Relaxed structures: AuCu3

A uniaxial stress strained AuCu3 along [001]. Positive strain is tensile. The atoms and the rest of the lattice relaxed, so that the only stress is the imposed one.

AuCu3 (Pm-3m), +1% uniaxial strain along [001], relaxed in PBEsol (VASP):
{"group": "P4/mmm", "cell": {"a": 3.698, "c": 3.751}, "sites": [["Au", "1a", 0, 0, 0], ["Cu", "1c", 0.5, 0.5, 0], ["Cu", "2e", 0, 0.5, 0.5]]}

AuCu3 (Pm-3m), +1% uniaxial strain along [001], relaxed in r2SCAN (VASP):
{"group": "P4/mmm", "cell": {"a": 3.721, "c": 3.774}, "sites": [["Au", "1a", 0, 0, 0], ["Cu", "1c", 0.5, 0.5, 0], ["Cu", "2e", 0, 0.5, 0.5]]}

AuCu3 (Pm-3m), +1% uniaxial strain along [001], relaxed in AM05 (SIESTA):
{"group": "P4/mmm", "cell": {"a": 3.693, "c": 3.743}, "sites": [["Au", "1a", 0, 0, 0], ["Cu", "1c", 0.5, 0.5, 0], ["Cu", "2e", 0, 0.5, 0.5]]}

AuCu3 (Pm-3m), +2% uniaxial strain along [001], relaxed in PBEsol (VASP):
{"group": "P4/mmm", "cell": {"a": 3.685, "c": 3.788}, "sites": [["Au", "1a", 0, 0, 0], ["Cu", "1c", 0.5, 0.5, 0], ["Cu", "2e", 0, 0.5, 0.5]]}

AuCu3 (Pm-3m), +2% uniaxial strain along [001], relaxed in r2SCAN (VASP):
{"group": "P4/mmm", "cell": {"a": 3.708, "c": 3.811}, "sites": [["Au", "1a", 0, 0, 0], ["Cu", "1c", 0.5, 0.5, 0], ["Cu", "2e", 0, 0.5, 0.5]]}

AuCu3 (Pm-3m), +3% uniaxial strain along [001], relaxed in PBEsol (VASP):
{"group": "P4/mmm", "cell": {"a": 3.672, "c": 3.825}, "sites": [["Au", "1a", 0, 0, 0], ["Cu", "1c", 0.5, 0.5, 0], ["Cu", "2e", 0, 0.5, 0.5]]}

AuCu3 (Pm-3m), +3% uniaxial strain along [001], relaxed in LDA (Quantum ESPRESSO) (doubtful):
{"group": "P4/mmm", "cell": {"a": 3.627, "c": 3.776}, "sites": [["Au", "1a", 0, 0, 0], ["Cu", "1c", 0.5, 0.5, 0], ["Cu", "2e", 0, 0.5, 0.5]]}

AuCu3 (Pm-3m), +3% uniaxial strain along [001], relaxed in r2SCAN (VASP):
{"group": "P4/mmm", "cell": {"a": 3.695, "c": 3.849}, "sites": [["Au", "1a", 0, 0, 0], ["Cu", "1c", 0.5, 0.5, 0], ["Cu", "2e", 0, 0.5, 0.5]]}

AuCu3 (Pm-3m), +3% uniaxial strain along [001], relaxed in AM05 (SIESTA):
{"group": "P4/mmm", "cell": {"a": 3.675, "c": 3.817}, "sites": [["Au", "1a", 0, 0, 0], ["Cu", "1c", 0.5, 0.5, 0], ["Cu", "2e", 0, 0.5, 0.5]]}

AuCu3 (Pm-3m), +3% uniaxial strain along [001], other dimensions held, relaxed in PBEsol (VASP):
{"group": "P4/mmm", "cell": {"a": 3.714, "c": 3.825}, "sites": [["Au", "1a", 0, 0, 0], ["Cu", "1c", 0.5, 0.5, 0], ["Cu", "2e", 0, 0.5, 0.5]]}

AuCu3 (Pm-3m), +3% uniaxial strain along [001], other dimensions held, relaxed in r2SCAN (VASP):
{"group": "P4/mmm", "cell": {"a": 3.737, "c": 3.849}, "sites": [["Au", "1a", 0, 0, 0], ["Cu", "1c", 0.5, 0.5, 0], ["Cu", "2e", 0, 0.5, 0.5]]}

AuCu3 (Pm-3m), +3% uniaxial strain along [001], other dimensions held, relaxed in AM05 (SIESTA):
{"group": "P4/mmm", "cell": {"a": 3.706, "c": 3.817}, "sites": [["Au", "1a", 0, 0, 0], ["Cu", "1c", 0.5, 0.5, 0], ["Cu", "2e", 0, 0.5, 0.5]]}
